Relaxed structures from a DFT study of interstitial Cl in SnO (P4/nmm)

They can include metastable forms and reference structures, such as a clean host or a free molecule. Learned potentials proposed many of the starting structures, and made any amorphous part.

A periodic cell (ClO24Sn24, charge -1), relaxed in r2SCAN+rVV10:
49
Lattice="7.5891 -3.7946 4.7668 3.7946 7.5891 -4.7668 -3.7946 7.5891 4.7668" pbc="T T T"
Sn 2.745 6.531 -1.284
Sn 6.662 6.644 -1.257
Sn 2.84 10.42 -1.261
Sn 2.833 2.853 -1.129
O 4.65 6.566 -0.227
O 2.736 8.401 -0.176
O 6.674 4.769 -0.138
O 0.852 6.605 -0.097
O 2.847 1.018 0.031
O 0.907 2.796 -0.022
O 4.796 2.877 -0.029
O 2.78 4.729 0.017
O 10.417 4.675 0.039
O 4.468 10.354 0.042
O 1.044 10.482 -0.032
O 6.639 8.239 0.099
Sn 0.948 8.529 1.037
Sn 4.782 0.952 1.119
Sn 0.85 4.746 1.092
Sn 8.506 4.727 1.107
Sn 4.789 4.783 1.081
Sn 4.546 8.339 1.065
Sn 1.037 12.333 1.142
Sn 0.939 0.955 1.218
Cl 2.87 2.918 2.514
Sn 6.674 -1.062 3.516
Sn 6.639 2.856 3.462
Sn 2.805 6.63 3.505
Sn -1.012 6.74 3.547
Sn 6.744 6.753 3.512
Sn 2.853 10.415 3.538
Sn 6.675 10.403 3.707
O 6.65 0.863 4.52
O -0.971 4.812 4.591
O 6.75 4.876 4.585
O 0.847 6.705 4.649
O 4.828 6.719 4.557
O 2.83 8.484 4.64
O 4.824 -1.022 4.672
O 5.04 2.926 4.808
O -2.796 6.671 4.827
O 4.691 10.383 4.758
O 2.845 5.054 4.884
O 6.7 8.541 4.876
Sn 2.854 2.852 5.014
Sn 4.951 4.94 5.843
Sn 4.931 0.795 5.864
Sn 0.781 4.915 5.882
Sn 4.703 8.495 5.857

A periodic cell (ClO24Sn24, charge +1), relaxed in r2SCAN+rVV10:
49
Lattice="7.5891 -3.7946 4.7668 3.7946 7.5891 -4.7668 -3.7946 7.5891 4.7668" pbc="T T T"
Sn 2.832 6.605 -1.276
Sn 2.851 2.863 -1.167
Sn 6.658 6.715 -1.185
Sn 2.877 10.413 -1.172
O 6.68 4.779 -0.164
O 0.913 2.84 -0.068
O 4.796 2.861 -0.073
O 0.92 6.664 -0.138
O 4.738 6.657 -0.107
O 2.834 8.487 -0.072
O 0.977 10.436 -0.054
O 2.85 4.761 -0.039
O 4.67 10.407 0.228
O 6.658 8.481 0.273
Sn 0.881 0.895 1.049
Sn 8.54 4.711 1.019
Sn 4.817 0.938 1.065
Sn 0.916 4.8 1.057
Sn 4.826 4.771 1.069
Sn 0.968 8.521 1.08
Sn 0.933 12.352 1.05
Sn 4.554 8.343 1.245
Cl 2.83 2.84 2.312
Sn 6.656 -0.946 3.506
Sn 6.613 2.877 3.546
Sn 6.657 6.624 3.543
Sn -0.944 6.678 3.519
Sn 2.815 10.429 3.477
Sn 6.616 10.402 3.511
Sn 2.841 6.559 3.585
O 6.597 -2.897 4.593
O 6.626 0.961 4.625
Sn 2.845 2.845 4.602
O -2.881 6.62 4.6
O 2.862 8.497 4.587
O 4.714 10.412 4.626
O 4.789 -0.941 4.723
O -0.956 4.769 4.683
O 6.665 4.774 4.74
O 0.933 6.628 4.686
O 4.763 6.624 4.721
O -0.941 8.539 4.721
O 6.628 8.538 4.68
O 4.814 2.873 4.984
O 2.822 4.795 5.038
Sn 4.716 8.558 5.807
Sn 4.96 0.789 6.006
Sn 0.748 4.92 6.008
Sn 4.931 4.917 6.05

A periodic cell (ClO24Sn24, atomic moments summing to 0.8 μB), relaxed in r2SCAN+rVV10:
49
Lattice="7.5891 -3.7946 4.7668 3.7946 7.5891 -4.7668 -3.7946 7.5891 4.7668" pbc="T T T"
Sn 2.787 6.566 -1.271
Sn 6.654 6.693 -1.211
Sn 2.872 10.414 -1.209
Sn 2.843 2.861 -1.146
O 4.691 6.613 -0.157
O 10.408 4.673 -0.11
O 6.673 4.779 -0.149
O 0.887 6.63 -0.104
O 2.784 8.444 -0.118
O 2.851 0.984 -0.013
O 0.908 2.815 -0.047
O 4.793 2.871 -0.046
O 2.814 4.74 -0.002
O 1.011 10.463 -0.042
O 4.556 10.384 0.146
O 6.661 8.347 0.193
Sn 8.532 4.71 1.041
Sn 0.904 0.916 1.11
Sn 4.798 0.95 1.098
Sn 0.886 4.767 1.086
Sn 4.809 4.774 1.083
Sn 0.962 8.525 1.068
Sn 0.975 12.356 1.079
Sn 4.54 8.334 1.166
Cl 2.842 2.869 2.446
Sn 6.666 -0.993 3.501
Sn 6.615 2.863 3.524
Sn -0.964 6.711 3.514
Sn 6.706 6.675 3.526
Sn 2.818 10.425 3.5
Sn 2.823 6.582 3.566
Sn 6.644 10.402 3.563
O 6.642 0.909 4.582
O -0.966 4.798 4.636
O 4.806 6.669 4.649
O 2.844 8.493 4.614
O 4.818 -0.984 4.697
O 6.711 4.823 4.676
O -2.841 6.648 4.665
O 0.886 6.671 4.675
O 6.665 8.554 4.74
O 4.701 10.401 4.652
Sn 2.849 2.846 4.834
O 4.934 2.897 4.909
O 2.832 4.93 4.97
Sn 4.716 8.543 5.814
Sn 4.958 0.778 5.949
Sn 0.746 4.93 5.957
Sn 4.947 4.934 5.96

A periodic cell (ClO50Sn50, charge +1), relaxed in r2SCAN+rVV10:
101
Lattice="0 -11.3837 4.7668 -7.5891 3.7946 9.5336 -11.3837 3.7946 -4.7668" pbc="T T T"
Sn -8.526 -0.954 -1.221
Sn -12.36 -0.91 -1.218
Sn -12.352 2.833 -1.15
Sn -8.527 2.859 -1.102
O -12.345 -2.809 -0.109
O -4.724 -2.817 -0.082
O -10.439 -0.916 -0.111
O -6.615 -0.917 -0.099
O -10.465 -4.738 -0.009
O -8.534 -2.808 -0.017
O -2.835 -0.951 -0.018
O -12.339 0.939 0.012
O -8.524 0.947 -0.035
O -4.705 0.944 0.004
O -14.227 2.844 0.034
O -10.448 2.814 0.028
Sn -10.496 -6.702 1.108
Sn -6.578 -6.704 1.122
Sn -10.487 -2.776 1.095
Sn -6.584 -2.775 1.112
Sn -2.864 -2.841 1.126
Sn -10.421 0.89 1.125
Sn -6.621 0.902 1.122
Sn -2.804 0.947 1.12
Sn -14.201 0.942 1.171
Sn -14.246 4.735 1.185
Cl -8.54 -4.737 2.328
Sn -4.7 -8.555 3.601
Sn -0.925 -8.541 3.551
Sn -12.357 -0.928 3.624
Sn -4.716 -0.937 3.616
Sn -12.352 2.829 3.648
Sn -8.528 2.821 3.603
Sn -16.112 2.872 3.645
Sn -12.298 -4.746 3.688
Sn -4.764 -4.741 3.674
Sn -8.535 -0.97 3.677
Sn -8.531 -4.747 4.647
O -0.96 -10.454 4.665
O -2.801 -8.537 4.746
O -2.86 -4.734 4.749
O -18.04 6.613 4.682
O -6.599 -8.562 4.792
O -12.335 -6.671 4.811
O -4.713 -6.667 4.8
O -14.205 -4.749 4.778
O -12.342 -2.82 4.808
O -4.733 -2.823 4.8
O -14.244 -0.943 4.8
O -10.457 -0.932 4.798
O -6.611 -0.936 4.8
O -8.53 0.935 4.762
O -16.126 0.959 4.78
O -12.349 0.961 4.801
O -4.73 0.958 4.789
O -10.419 2.835 4.755
O -6.632 2.836 4.752
O -14.236 2.861 4.8
O -12.316 4.727 4.777
O -16.12 4.765 4.765
O -8.521 -6.711 5.065
O -10.491 -4.756 5.075
O -6.57 -4.746 5.07
O -8.538 -2.786 5.069
Sn -2.779 -6.645 5.884
Sn -14.259 -2.847 5.942
Sn -10.437 0.98 5.931
Sn -6.635 0.982 5.931
Sn -18.025 4.769 5.898
Sn -14.222 4.77 5.915
Sn -14.244 0.955 5.956
Sn -10.6 -6.836 6.101
Sn -6.45 -6.83 6.097
Sn -10.605 -2.663 6.104
Sn -6.458 -2.667 6.103
Sn -16.122 -4.734 8.343
Sn -8.554 2.818 8.326
Sn -12.29 2.875 8.323
Sn -4.708 -8.56 8.394
Sn -12.311 -4.774 8.351
Sn -8.519 -4.74 8.401
Sn -4.727 -4.733 8.398
Sn -16.127 -0.949 8.411
Sn -12.359 -0.934 8.364
Sn -8.539 -0.93 8.385
O -4.736 -6.654 9.534
O -8.52 -6.642 9.492
O -14.202 -4.772 9.46
O -10.409 -4.753 9.509
O -6.637 -4.742 9.527
O -16.123 -2.878 9.53
O -12.306 -2.865 9.461
O -8.54 -2.846 9.515
O -14.201 -0.945 9.544
O -10.45 -0.943 9.513
O -6.639 -0.928 9.541
O -8.553 0.945 9.536
Sn -6.639 -6.651 10.674
Sn -10.412 -6.644 10.671
Sn -10.446 -2.84 10.651
Sn -6.639 -2.832 10.683

A periodic cell (ClO24Sn24, charge +1), relaxed in HSE06:
49
Lattice="7.5891 -3.7946 4.7668 3.7946 7.5891 -4.7668 -3.7946 7.5891 4.7668" pbc="T T T"
Sn 2.827 6.608 -1.26
Sn 2.848 2.859 -1.159
Sn 6.663 6.713 -1.168
Sn 2.876 10.417 -1.151
O 6.686 4.782 -0.155
O 0.91 2.838 -0.076
O 4.798 2.863 -0.082
O 2.844 4.761 -0.052
O 0.913 6.664 -0.136
O 4.739 6.66 -0.109
O 2.829 8.49 -0.066
O 0.979 10.438 -0.047
O 4.677 10.406 0.23
O 6.662 8.486 0.276
Sn 0.878 0.893 1.026
Sn 4.813 0.94 1.048
Sn 8.548 4.709 1.009
Sn 0.917 4.795 1.045
Sn 0.929 12.357 1.041
Sn 4.82 4.771 1.05
Sn 0.962 8.52 1.073
Sn 4.556 8.347 1.225
Cl 2.832 2.838 2.303
Sn 6.658 -0.947 3.513
Sn -0.945 6.68 3.527
Sn 2.826 10.431 3.494
Sn 6.614 10.399 3.516
Sn 6.607 2.874 3.563
Sn 2.845 6.559 3.6
Sn 6.661 6.63 3.558
O 6.593 -2.901 4.585
O 6.624 0.96 4.627
Sn 2.846 2.845 4.619
O -2.883 6.617 4.593
O 2.864 8.495 4.591
O 4.72 10.409 4.634
O 4.796 -0.941 4.728
O -0.957 4.774 4.688
O 6.664 4.778 4.739
O 0.933 6.626 4.688
O 4.767 6.622 4.725
O -0.943 8.537 4.713
O 6.628 8.54 4.681
O 4.806 2.873 4.991
O 2.818 4.789 5.042
Sn 4.718 8.556 5.797
Sn 4.96 0.791 5.992
Sn 0.747 4.918 5.997
Sn 4.932 4.914 6.032

A periodic cell (ClO24Sn24, net moment 1 μB), relaxed in HSE06:
49
Lattice="7.5891 -3.7946 4.7668 3.7946 7.5891 -4.7668 -3.7946 7.5891 4.7668" pbc="T T T"
Sn 2.78 6.571 -1.261
Sn 6.659 6.686 -1.19
Sn 2.867 10.419 -1.19
Sn 2.839 2.853 -1.129
O 4.688 6.617 -0.158
O 0.907 2.811 -0.051
O 4.799 2.874 -0.055
O 10.402 4.666 -0.109
O 6.682 4.776 -0.137
O 0.882 6.632 -0.103
O 2.78 8.443 -0.111
O 2.849 0.981 -0.016
O 2.814 4.741 -0.016
O 1.007 10.466 -0.041
O 4.559 10.38 0.137
O 6.662 8.353 0.182
Sn 0.905 0.917 1.094
Sn 4.793 0.955 1.078
Sn 8.537 4.707 1.051
Sn 0.892 4.763 1.064
Sn 4.806 4.774 1.067
Sn 0.952 8.527 1.058
Sn 0.976 12.358 1.068
Sn 4.544 8.339 1.155
Cl 2.846 2.868 2.444
Sn 6.672 -0.997 3.513
Sn 6.612 2.863 3.539
Sn -0.968 6.714 3.528
Sn 6.702 6.682 3.532
Sn 2.833 10.424 3.515
Sn 2.825 6.585 3.568
Sn 6.643 10.402 3.556
O 6.638 0.905 4.584
O -0.963 4.806 4.642
O 2.849 8.491 4.62
O 4.827 -0.992 4.704
O 6.706 4.834 4.674
O -2.848 6.647 4.663
O 0.887 6.669 4.677
O 4.806 6.67 4.651
O 6.663 8.559 4.741
O 4.711 10.395 4.667
Sn 2.849 2.848 4.851
O 4.93 2.901 4.904
O 2.828 4.929 4.956
Sn 4.717 8.534 5.819
Sn 4.955 0.775 5.935
Sn 0.749 4.927 5.947
Sn 4.945 4.935 5.946

A periodic cell (ClO24Sn24, charge -1), relaxed in HSE06:
49
Lattice="7.5891 -3.7946 4.7668 3.7946 7.5891 -4.7668 -3.7946 7.5891 4.7668" pbc="T T T"
Sn 2.743 6.534 -1.263
Sn 6.671 6.634 -1.234
Sn 2.831 10.426 -1.243
Sn 2.829 2.849 -1.118
O 4.651 6.565 -0.225
O 2.732 8.395 -0.165
O 6.682 4.766 -0.125
O 0.848 6.604 -0.089
O 2.845 1.017 0.023
O 0.905 2.79 -0.025
O 4.796 2.882 -0.034
O 2.775 4.728 0.01
O 10.415 4.665 0.039
O 4.466 10.344 0.029
O 1.046 10.483 -0.026
O 6.645 8.244 0.082
Sn 4.554 8.346 1.045
Sn 0.942 8.529 1.03
Sn 4.775 0.959 1.105
Sn 0.851 4.741 1.076
Sn 8.514 4.719 1.104
Sn 4.788 4.782 1.067
Sn 1.035 12.336 1.127
Sn 0.94 0.95 1.198
Cl 2.865 2.917 2.502
Sn 6.674 -1.062 3.537
Sn 6.643 2.85 3.481
Sn 2.807 6.64 3.526
Sn 6.743 6.752 3.526
Sn -1.01 6.738 3.552
Sn 2.853 10.414 3.557
Sn 6.674 10.405 3.702
O 6.643 0.858 4.53
O -0.97 4.819 4.595
O 6.751 4.888 4.593
O 4.834 6.72 4.562
O 4.834 -1.028 4.693
O 0.841 6.713 4.656
O 2.831 8.487 4.652
O 5.042 2.939 4.802
O -2.797 6.669 4.813
O 4.693 10.376 4.761
O 2.839 5.055 4.878
O 6.703 8.546 4.866
Sn 2.854 2.853 4.998
Sn 4.949 4.938 5.827
Sn 4.711 8.494 5.848
Sn 4.929 0.792 5.856
Sn 0.782 4.926 5.865

A periodic cell (ClO24Sn24, charge +1), relaxed in DD-RSH-CAM:
49
Lattice="7.5891 -3.7946 4.7668 3.7946 7.5891 -4.7668 -3.7946 7.5891 4.7668" pbc="T T T"
Sn 2.825 6.609 -1.239
Sn 2.846 2.856 -1.148
Sn 6.661 6.704 -1.148
Sn 2.872 10.419 -1.131
O 0.911 2.836 -0.077
O 4.795 2.861 -0.085
O 2.842 4.757 -0.055
O 6.686 4.779 -0.146
O 0.913 6.664 -0.127
O 4.737 6.658 -0.101
O 2.827 8.491 -0.059
O 0.977 10.438 -0.046
O 4.684 10.406 0.216
O 6.66 8.493 0.257
Sn 0.88 0.895 1.01
Sn 4.809 0.942 1.032
Sn 8.55 4.708 0.995
Sn 0.921 4.792 1.03
Sn 4.815 4.767 1.035
Sn 0.926 12.357 1.025
Sn 0.96 8.523 1.06
Sn 4.56 8.351 1.206
Cl 2.832 2.837 2.304
Sn 6.659 -0.948 3.533
Sn -0.947 6.678 3.547
Sn 2.828 10.43 3.514
Sn 6.618 10.403 3.535
Sn 6.61 2.87 3.585
Sn 2.847 6.568 3.619
Sn 6.661 6.63 3.572
O 6.594 -2.901 4.589
O 6.625 0.957 4.637
Sn 2.846 2.846 4.622
O -2.884 6.617 4.598
O 2.867 8.498 4.602
O 4.725 10.411 4.633
O 4.796 -0.944 4.729
O -0.959 4.774 4.696
O 6.665 4.78 4.741
O 0.933 6.628 4.69
O 4.772 6.626 4.728
O -0.945 8.538 4.71
O 6.629 8.542 4.675
O 4.798 2.873 4.978
O 2.818 4.783 5.023
Sn 4.725 8.559 5.782
Sn 4.953 0.791 5.97
Sn 0.753 4.918 5.975
Sn 4.93 4.913 6.008

A periodic cell (ClO24Sn24, net moment 1 μB), relaxed in DD-RSH-CAM:
49
Lattice="7.5891 -3.7946 4.7668 3.7946 7.5891 -4.7668 -3.7946 7.5891 4.7668" pbc="T T T"
Sn 2.782 6.576 -1.235
Sn 6.658 6.679 -1.172
Sn 2.868 10.423 -1.17
Sn 2.835 2.849 -1.129
O 0.91 2.81 -0.052
O 4.79 2.869 -0.057
O 10.406 4.67 -0.104
O 6.679 4.776 -0.126
O 0.88 6.632 -0.096
O 4.688 6.615 -0.146
O 2.778 8.445 -0.101
O 2.847 0.983 -0.021
O 2.805 4.733 -0.024
O 1.01 10.467 -0.042
O 4.574 10.377 0.118
O 6.663 8.367 0.155
Sn 8.541 4.707 1.029
Sn 4.797 4.767 1.048
Sn 0.952 8.529 1.045
Sn 0.906 0.916 1.079
Sn 4.791 0.953 1.065
Sn 0.895 4.764 1.054
Sn 4.547 8.344 1.132
Sn 0.968 12.357 1.051
Cl 2.842 2.864 2.436
Sn 6.668 -0.994 3.539
Sn 2.833 10.425 3.545
Sn 6.613 2.856 3.558
Sn 2.827 6.595 3.592
Sn -0.967 6.707 3.55
Sn 6.701 6.677 3.556
Sn 6.646 10.409 3.59
O 6.639 0.903 4.601
O 2.85 8.494 4.632
O 4.826 -0.99 4.712
O -0.963 4.806 4.658
O 6.709 4.833 4.683
O -2.844 6.647 4.666
O 0.886 6.673 4.681
O 4.809 6.67 4.659
O 6.668 8.557 4.73
O 4.712 10.399 4.669
Sn 2.85 2.848 4.835
O 4.917 2.903 4.882
O 2.826 4.913 4.928
Sn 4.726 8.54 5.792
Sn 4.95 0.773 5.92
Sn 0.758 4.934 5.927
Sn 4.943 4.93 5.92

A periodic cell (ClO24Sn24, charge -1), relaxed in DD-RSH-CAM:
49
Lattice="7.5891 -3.7946 4.7668 3.7946 7.5891 -4.7668 -3.7946 7.5891 4.7668" pbc="T T T"
Sn 2.746 6.538 -1.244
Sn 6.667 6.624 -1.213
Sn 2.831 10.433 -1.221
Sn 2.823 2.842 -1.108
O 4.647 6.564 -0.21
O 2.733 8.395 -0.156
O 6.681 4.763 -0.113
O 0.851 6.604 -0.087
O 2.843 1.015 0.021
O 0.906 2.79 -0.023
O 4.79 2.879 -0.035
O 2.772 4.722 0.001
O 10.415 4.665 0.032
O 4.472 10.342 0.022
O 1.044 10.483 -0.03
O 6.641 8.249 0.066
Sn 4.556 8.35 1.033
Sn 0.944 8.53 1.016
Sn 4.773 0.959 1.088
Sn 0.858 4.743 1.061
Sn 8.52 4.717 1.089
Sn 4.782 4.776 1.05
Sn 1.024 12.338 1.105
Sn 0.936 0.946 1.175
Cl 2.861 2.912 2.492
Sn 6.645 2.846 3.502
Sn 2.813 6.648 3.548
Sn 6.738 6.743 3.541
Sn 6.673 -1.056 3.558
Sn -1.007 6.733 3.572
Sn 2.853 10.415 3.578
Sn 6.675 10.415 3.701
O 6.643 0.856 4.551
O -0.968 4.823 4.615
O 6.751 4.889 4.605
O 4.84 6.721 4.579
O 4.835 -1.029 4.7
O 0.842 6.713 4.663
O 2.835 8.491 4.664
O 5.035 2.941 4.791
O -2.802 6.67 4.803
O 6.705 8.554 4.84
O 4.7 10.38 4.754
O 2.841 5.047 4.863
Sn 2.853 2.851 4.977
Sn 4.921 0.788 5.847
Sn 4.947 4.933 5.814
Sn 4.723 8.504 5.83
Sn 0.788 4.93 5.858
